Trigonal RbCuInF6 from first principles

This crystal was built from RbCuAlF6 (P312) by replacing Al by In, then rearranging the In and Cu atoms into a pattern of space group P-31m.

How was it computed?
VASP relaxed the cell in r2SCAN, with PBE PAW potentials (F, Cu, Rb_sv, In_d), a 520 eV cutoff, Gaussian smearing of 0.1 eV. A copy was also relaxed with PBEsol (GPAW) and the machine-learned potential SevenNet-0.

Computing times, on virtual CPUs of a shared Intel Xeon server
Method | k-points | One run
r2SCAN (VASP) | 6×6×3 | not given
r2SCAN (GPAW) | 6×6×3 | 26 min on 8 CPUs
PBEsol (GPAW) | 6×6×3 | 10 min on 8 CPUs
HLE17 (VASP) | 6×6×3 | not given
HSE06 (VASP) | 4×4×2 | not given
SevenNet-0 | n/a | under 1 s on 1 CPU
PBEsol+DMFT (w2dynamics) | 8×8×4 | not given
One run is the wall time to compute the 18-atom cell from scratch, at fixed geometry with those k-points, plus any analysis of its bands, orbitals and charges, which differs between methods. DMFT's k-points and times are for primitive cells, which can have fewer atoms, and one run covers its bands and all the iterations of its loop.

A machine-learned potential finds that this structure, once disturbed, distorts and gains at least 70 meV per atom. The spins were started parallel, and another order may lie lower. A review of the runs doubts the spin moment per atom and band gap from HSE06 (VASP), as the run may have ended in a false, metastable or unconverged electronic or spin state.

Where are the atoms?
The crystal is trigonal, P-31m (No. 162), with a = 5.625 Å, c = 11.501 Å. Its sites are F 6k (0, 0.3656, 0.0967), 6k (0, 0.5913, 0.4042); In 2c (1/3, 2/3, 0); Cu 2d (1/3, 2/3, 1/2); Rb 2e (0, 0, 0.2939).

What does the calculation predict?
Property | Method and value
Formation energy (eV/atom) | r2SCAN gives −2.410, PBEsol gives −2.138, SevenNet-0 gives −2.168
Spin moment per atom (μB) | r2SCAN gives 0.13, PBEsol gives 0.13
Volume per atom (Å³) | r2SCAN gives 17.51, PBEsol gives 17.92, SevenNet-0 gives 18.88
Bulk modulus (GPa) | SevenNet-0 gives 23

It has no band gap in r2SCAN, and the states at the Fermi level are mainly Cu d. Dynamical mean-field theory (PBEsol+DMFT in w2dynamics; U = 9.4 eV and J = 0.98 eV on Cu d; a static U of 12 eV on F p) describes the paramagnet at 600 K. Such results depend on U and J, and a gap is typically 0.6 eV off. The paramagnet is an insulator, whose states are 69% Cu d just below the gap and 0% just above. It has a gap of about 2.1 eV and unscreened d moments of up to 1.0 μB.

What is known of its stability?
At 0 K, SevenNet-0 finds a vibration that is very soft or unstable. In r2SCAN another ordering, of space group P-31c, lies 100 meV/atom lower.